Relaxed structures: WMoS3Se

Sheets with different numbers of (001) layers were taken from layered WMoS3Se, stacked as in the bulk. Indices refer to the conventional cell of the ordered crystal (Pm). Each sheet stands free in vacuum, and its atoms and in-plane lattice relaxed.

WMoS3Se (Pm), relaxed in PBE+D3(BJ) (GPAW):
{"group": "Pm", "cell": {"a": 5.515, "b": 3.185, "c": 6.388, "beta": 106.63}, "sites": [["Mo", "1b", 0.4965, 0.5, 0.9934], ["S", "1a", 0.581, 0, 0.7416], ["S", "1b", 0.0799, 0.5, 0.7377], ["S", "1b", 0.2486, 0.5, 0.2477], ["Se", "1a", 0.7574, 0, 0.2746], ["W", "1a", 0.9992, 0, 0.9929]]}

A sheet of WMoS3Se (Pm), 1 layer, relaxed in PBE+D3(BJ) (GPAW):
6
Lattice="3.1855 0 0 0 5.5157 0 0 0 16.2877" pbc="T T F"
Se 0 3.676 6.493
S 1.593 0.918 6.667
W 0 0.009 8.226
Mo 1.593 2.75 8.221
S 1.593 0.918 9.795
S 0 3.679 9.765

A sheet of WMoS3Se (Pm), 2 layers, relaxed in PBE+D3(BJ) (GPAW):
12
Lattice="3.1847 0 0 0 5.5144 0 0 0 22.4155" pbc="T T F"
Se 0 3.678 6.472
S 1.592 0.919 6.646
W 0 0.009 8.206
Mo 1.592 2.752 8.198
S 0 3.677 9.744
S 1.592 0.923 9.769
Se 0 5.503 12.651
S 1.592 2.748 12.814
W 0 1.839 14.373
Mo 1.592 4.577 14.372
S 1.592 2.745 15.944
S 0 5.509 15.915

A sheet of WMoS3Se (Pm), 3 layers, relaxed in PBE+D3(BJ) (GPAW):
18
Lattice="3.1844 0 0 0 5.5139 0 0 0 28.5433" pbc="T T F"
Se 0 3.679 6.457
S 1.592 0.921 6.632
W 0 0.011 8.192
Mo 1.592 2.754 8.184
S 0 3.678 9.729
S 1.592 0.925 9.755
Se 0 5.504 12.63
S 1.592 2.748 12.793
Mo 1.592 4.579 14.349
W 0 1.839 14.353
S 1.592 2.75 15.917
S 0 5.506 15.893
Se 0 1.818 18.793
S 1.592 4.577 18.956
Mo 1.592 0.892 20.514
W 0 3.668 20.515
S 0 1.824 22.057
S 1.592 4.575 22.086
